Computed properties of Ba3Sr2CaO6 (C2)

This crystal was derived from Sr5CaO6 (C2/m) by replacing 60% of the Sr by Ba in an ordered pattern.

We optimised the atoms and lattice with plane-wave HSE06 in VASP, keeping the symmetry. For comparison we relaxed it with r2SCAN (VASP) and the machine-learned potential MACE-MPA-0.

Computing times, on virtual CPUs of a shared AMD EPYC server
Method | k-points | One run
HSE06 (VASP) | 2×2×2 | 5.9 min on 12 CPUs
r2SCAN (VASP) | 5×5×4 | 3.6 min on 6 CPUs
TASK (VASP) | 5×5×4 | 6.2 min on 2 CPUs
MACE-MPA-0 | n/a | under 1 s on 1 CPU
One run is the wall time to compute the 12-atom cell from scratch, at fixed geometry with those k-points, plus any analysis of its bands, orbitals and charges, which differs between methods. Semilocal runs correct the energies, forces and stresses of HSE06 (VASP) for a coarse k-mesh, and a single run's time leaves them out.

The HSE06 k-mesh is coarse, which can put its gap about 0.1 eV off.

The crystal is monoclinic, C2 (No. 5), with a = 6.516 Å, b = 11.242 Å, c = 6.452 Å, β = 109.1°. Its sites are O 4c (0.232, 0.4991, 0.263), 4c (0.242, 0.8355, 0.254), 4c (0.280, 0.1607, 0.261); Ca 2b (0, 0.5088, 1/2); Ba 2a (0, 0.9993, 0), 2a (0, 0.3369, 0), 2b (0, 0.1684, 1/2); Sr 2a (0, 0.6651, 0), 2b (0, 0.8310, 1/2). Ba has 6 O at 2.61 to 2.84 Å; Sr has 6 O at 2.54 to 2.69 Å; Ca has 6 O at 2.43 to 2.72 Å.

At 0 K, MACE-MPA-0 finds no imaginary vibration at the zone centre. Its HSE06 energy of mixing from Sr5CaO6 and Ba5CaO6 in the C2/m structure is +16 meV/atom.

Property | HSE06 | r2SCAN | MACE-MPA-0
Band gap (eV) | 3.95 | 2.92 | n/a
Formation energy (eV/atom) | −2.693 | −2.896 | −2.710
Volume per atom (Å³) | 18.61 | 18.68 | 19.17
Bulk modulus (GPa) | n/a | n/a | 68
Harmonic-mean hole mass (m_e) | n/a | 2.08 | n/a

In HSE06 the gap is nearly direct; the valence edge is mainly O p; the conduction edge is mainly Ba d and Sr d.